Relaxed structures: WMnFeAl

One point defect at a time was put into WMnFeAl: Al vacancy; Mn-on-W antisite. The perfect cell has 32 atoms. Its lattice was held, and the atoms relaxed.

WMnFeAl (F-43m), relaxed in r2SCAN:
{"group": "F-43m", "cell": {"a": 5.817}, "sites": [["Al", "4b", 0, 0, 0.5], ["Fe", "4c", 0.25, 0.25, 0.25], ["Mn", "4d", 0.25, 0.25, 0.75], ["W", "4a", 0, 0, 0]]}

A neutral Al vacancy in WMnFeAl (F-43m), 32-atom cell, spin-polarized, relaxed in r2SCAN:
{"group": "F-43m", "cell": {"a": 11.634}, "sites": [["Al", "4c", 0.25, 0.25, 0.25], ["Al", "24f", 0, 0, 0.2494], ["Fe", "16e", 0.1237, 0.1237, 0.3763], ["Fe", "16e", 0.1265, 0.1265, 0.8735], ["Mn", "16e", 0.1248, 0.1248, 0.1248], ["Mn", "16e", 0.1285, 0.1285, 0.6285], ["W", "4a", 0, 0, 0], ["W", "4b", 0, 0, 0.5], ["W", "24g", 0.0014, 0.25, 0.75]]}

A neutral Al vacancy in WMnFeAl (F-43m), 32-atom cell, spin-polarized, relaxed in PBEsol:
{"group": "F-43m", "cell": {"a": 11.598}, "sites": [["Al", "4c", 0.25, 0.25, 0.25], ["Al", "24f", 0, 0, 0.2501], ["Fe", "16e", 0.1247, 0.1247, 0.3753], ["Fe", "16e", 0.1263, 0.1263, 0.8737], ["Mn", "16e", 0.1249, 0.1249, 0.1249], ["Mn", "16e", 0.127, 0.127, 0.627], ["W", "4a", 0, 0, 0], ["W", "4b", 0, 0, 0.5], ["W", "24g", 0.0027, 0.25, 0.75]]}

A neutral Mn-on-W antisite in WMnFeAl (F-43m), 32-atom cell, spin-polarized, relaxed in r2SCAN (doubtful):
{"group": "F-43m", "cell": {"a": 11.634}, "sites": [["Al", "4c", 0.25, 0.25, 0.25], ["Al", "4d", 0.25, 0.25, 0.75], ["Al", "24f", 0, 0, 0.2516], ["Fe", "16e", 0.1258, 0.1258, 0.8742], ["Fe", "16e", 0.1269, 0.1269, 0.3731], ["Mn", "4a", 0, 0, 0], ["Mn", "16e", 0.1243, 0.1243, 0.6243], ["Mn", "16e", 0.1256, 0.1256, 0.1256], ["W", "4b", 0, 0, 0.5], ["W", "24g", 0.0048, 0.25, 0.75]]}

A neutral Mn-on-W antisite in WMnFeAl (F-43m), 32-atom cell, spin-polarized, relaxed in PBEsol:
{"group": "F-43m", "cell": {"a": 11.598}, "sites": [["Al", "4c", 0.25, 0.25, 0.25], ["Al", "4d", 0.25, 0.25, 0.75], ["Al", "24f", 0, 0, 0.2479], ["Fe", "16e", 0.1249, 0.1249, 0.3751], ["Fe", "16e", 0.1252, 0.1252, 0.8748], ["Mn", "4a", 0, 0, 0], ["Mn", "16e", 0.1236, 0.1236, 0.1236], ["Mn", "16e", 0.1246, 0.1246, 0.6246], ["W", "4b", 0, 0, 0.5], ["W", "24g", 0.0001, 0.25, 0.75]]}
